Relaxed structures: Ag

In pure Ag, one Ag atom in 27 was replaced by Mn or Pd. All runs used one cell of 27 atoms, in which the atoms and the lattice relaxed.

Mn substituting for Ag in Ag (Fm-3m), 1 in 27, spin-polarized, relaxed in LDA (VASP):
{"group": "Fm-3m", "cell": {"a": 11.993}, "sites": [["Ag", "24e", 0, 0, 0.3335], ["Ag", "32f", 0.1667, 0.1667, 0.3333], ["Ag", "48h", 0, 0.1655, 0.1655], ["Mn", "4a", 0, 0, 0]]}

Pd substituting for Ag in Ag (Fm-3m), 1 in 27, relaxed in LDA (VASP):
{"group": "Fm-3m", "cell": {"a": 11.994}, "sites": [["Ag", "24e", 0, 0, 0.3333], ["Ag", "32f", 0.1667, 0.1667, 0.3333], ["Ag", "48h", 0, 0.1661, 0.1661], ["Pd", "4a", 0, 0, 0]]}
